Relaxed structures: GaSe

Biaxial strain was applied to GaSe in the (0001) plane. Positive strain is tensile. The atoms and the rest of the lattice relaxed, so that the only stress is the imposed one.

GaSe (P63/mmc), -0.75% biaxial strain in the (0001) plane, relaxed in PBE+D3(BJ) (GPAW):
{"group": "P6_3/mmc", "cell": {"a": 3.748, "c": 16.026}, "sites": [["Ga", "4f", "1/3", "2/3", 0.1736], ["Se", "4f", "1/3", "2/3", 0.5987]]}

GaSe (P63/mmc), -1.5% biaxial strain in the (0001) plane, relaxed in PBE+D3(BJ) (GPAW):
{"group": "P6_3/mmc", "cell": {"a": 3.72, "c": 16.087}, "sites": [["Ga", "4f", "1/3", "2/3", 0.1739], ["Se", "4f", "1/3", "2/3", 0.5985]]}

GaSe (P63/mmc), -2.25% biaxial strain in the (0001) plane, relaxed in PBE+D3(BJ) (GPAW):
{"group": "P6_3/mmc", "cell": {"a": 3.692, "c": 16.148}, "sites": [["Ga", "4f", "1/3", "2/3", 0.1742], ["Se", "4f", "1/3", "2/3", 0.5982]]}

GaSe (P63/mmc), -2.25% biaxial strain in the (0001) plane, other dimensions held, relaxed in PBE+D3(BJ) (GPAW):
{"group": "P6_3/mmc", "cell": {"a": 3.692, "c": 15.961}, "sites": [["Ga", "4f", "1/3", "2/3", 0.1735], ["Se", "4f", "1/3", "2/3", 0.5968]]}
